MgZrAgTl (F-43m)

MgZrAgTl was derived from MgHfAgTl (F-43m; itself made from Sc2AgHg by substitution) by replacing Hf by Zr.

How was it computed?
Structure relaxed by PBE in our DFT code. Relaxed separately: the machine-learned potential PET-OMat-S, r2SCAN (our DFT code) and LDA (Quantum ESPRESSO).

Computing times, on virtual CPUs of a shared Intel Xeon (Granite Rapids) server
Method | k-points | One run
PBE (our DFT code) | 9×9×9 | 22 s on 1 CPU
LDA (Quantum ESPRESSO) | 9×9×9 | not given
r2SCAN (our DFT code) | 9×9×9 | 13 s on 1 CPU
PET-OMat-S | n/a | under 1 s on 1 CPU
One run is the wall time to compute the 4-atom cell from scratch, at fixed geometry with those k-points, plus any analysis of its bands, orbitals and charges, which differs between methods.

The density of states is a broadened average over interpolated bands, and can be 20% or more from the value at the Fermi level itself. The Fermi velocity is from interpolated bands, which at times puts it 10 to 20% too low.

What does the calculation predict?
Property | PBE | PET-OMat-S | r2SCAN | LDA
Formation energy (eV/atom) | −0.043 | −0.042 | −0.062 | −0.128
Volume per atom (Å³) | 21.20 | 21.18 | 20.75 | 19.56
Bulk modulus (GPa) | 78 | 74 | n/a | n/a
Density of states at E_F (states/eV per atom) | 0.43 | n/a | 0.40 | 0.40
Shear modulus (GPa) | 29 | 21 | n/a | n/a
Debye temperature from elasticity (K) | 223 | 190 | n/a | n/a
Highest phonon at Γ (cm⁻¹) | 195 | 194 | 205 | n/a
Mean Fermi velocity (10⁵ m/s) | 4.1 | n/a | 4.7 | 4.5

It has no band gap in PBE, and the states at the Fermi level are mainly Zr d.

What is known of its stability?
At 0 K, PBE finds no imaginary vibration at the zone centre.

Where are the atoms?
data_MgZrAgTl
_symmetry_space_group_name_H-M 'F-43m'
_symmetry_Int_Tables_number 216
_cell_length_a 6.974
_cell_length_b 6.974
_cell_length_c 6.974
_cell_angle_alpha 90
_cell_angle_beta 90
_cell_angle_gamma 90
loop_
_atom_site_label
_atom_site_fract_x
_atom_site_fract_y
_atom_site_fract_z
Mg1 0.25 0.25 0.25
Ag1 0 0 0.5
Zr1 0.25 0.25 0.75
Tl1 0 0 0